Trigonal Mg2YPd4Al from first principles

The starting structure is a calculated one from the Alexandria database (agm004793239).

Method
r2SCAN: meta-GGA DFT (our DFT code), gave the structure
PBEsol: plane-wave DFT (our DFT code), relaxed for itself
PET-OMAD-S: machine-learned potential, relaxed for itself

Computing times, on virtual CPUs of a shared AMD EPYC server
Method | k-points | One run
r2SCAN (our DFT code) | 9×9×9 | 78 s on 1 CPU
r2SCAN (VASP) | 9×9×9 | not given
PBEsol (our DFT code) | 9×9×9 | 45 s on 1 CPU
r2SCAN (our DFT code, second run) | 9×9×9 | 45 s on 1 CPU
rMS-RPBEl (VASP) | 9×9×9 | not given
HSE06 (our DFT code) | 9×9×9 | 86 s on 16 CPUs
PET-OMAD-S | n/a | under 1 s on 1 CPU
One run is the wall time to compute the 8-atom cell from scratch, at fixed geometry with those k-points, plus any analysis of its bands, orbitals and charges, which differs between methods.

The density of states is a broadened average over interpolated bands, and can be 20% or more from the value at the Fermi level itself.

Structure
The crystal is trigonal (R-3m). Its primitive cell in POSCAR format:
Mg2YPd4Al
1.0
2.27 3.9317 0
-2.27 3.9317 0
0 -2.6212 7.5779
Mg Al Y Pd
2 1 1 4
Direct
0.2454 0.2454 0.7362
0.7546 0.7546 0.2638
0.5 0.5 0.5
0 0 0
0.1295 0.1295 0.3885
0.8705 0.8705 0.6115
0.3893 0.3893 0.1678
0.6107 0.6107 0.8322

Stability
At 0 K, PBEsol finds no imaginary vibration at the zone centre, though PET-OMAD-S finds a vibration that is very soft or unstable.

Properties
Property | Method and value
Formation energy (eV/atom) | r2SCAN gives −0.801, PBEsol gives −0.779, PET-OMAD-S gives −0.788
Volume per atom (Å³) | r2SCAN gives 16.91, PBEsol gives 16.58, PET-OMAD-S gives 16.62
Bulk modulus (GPa) | PBEsol gives 110, PET-OMAD-S gives 101
Density of states at E_F (states/eV per atom) | r2SCAN gives 0.38, PBEsol gives 0.41
Shear modulus (GPa) | PBEsol gives 34, PET-OMAD-S gives 30
Debye temperature from elasticity (K) | PBEsol gives 280, PET-OMAD-S gives 264
Highest phonon at Γ (cm⁻¹) | PBEsol gives 321, PET-OMAD-S gives 320

It has no band gap in r2SCAN. It has none in HSE06 either.